Relaxed structures: SnSb2Te4

Biaxial strain was applied to a sheet of SnSb2Te4 in its plane. Positive strain is tensile. Only the atoms relaxed in the strained cells.

A sheet of SnSb2Te4, -1.2% biaxial strain in its plane, relaxed in PBE (GPAW):
7
Lattice="-4.3053 0 0 2.1527 -3.7285 0 0 0 24.0975" pbc="T T F"
Te 0 0 6.418
Sb 0 -2.486 8.1
Te -2.153 -1.243 10.111
Sn 0 0 12.049
Te 0 -2.486 13.986
Sb -2.153 -1.243 15.997
Te 0 0 17.679

A sheet of SnSb2Te4, +1.2% biaxial strain in its plane, relaxed in PBE (GPAW):
7
Lattice="-4.4099 0 0 2.2049 -3.8191 0 0 0 24.0975" pbc="T T F"
Te 0 0 6.545
Sb 0 -2.546 8.181
Te -2.205 -1.273 10.15
Sn 0 0 12.049
Te 0 -2.546 13.947
Sb -2.205 -1.273 15.917
Te 0 0 17.553

A sheet of SnSb2Te4, +2.4% biaxial strain in its plane, relaxed in PBE (GPAW):
7
Lattice="-4.4622 0 0 2.2311 -3.8644 0 0 0 24.0975" pbc="T T F"
Te 0 0 6.607
Sb 0 -2.576 8.22
Te -2.231 -1.288 10.17
Sn 0 0 12.049
Te 0 -2.576 13.928
Sb -2.231 -1.288 15.877
Te 0 0 17.49
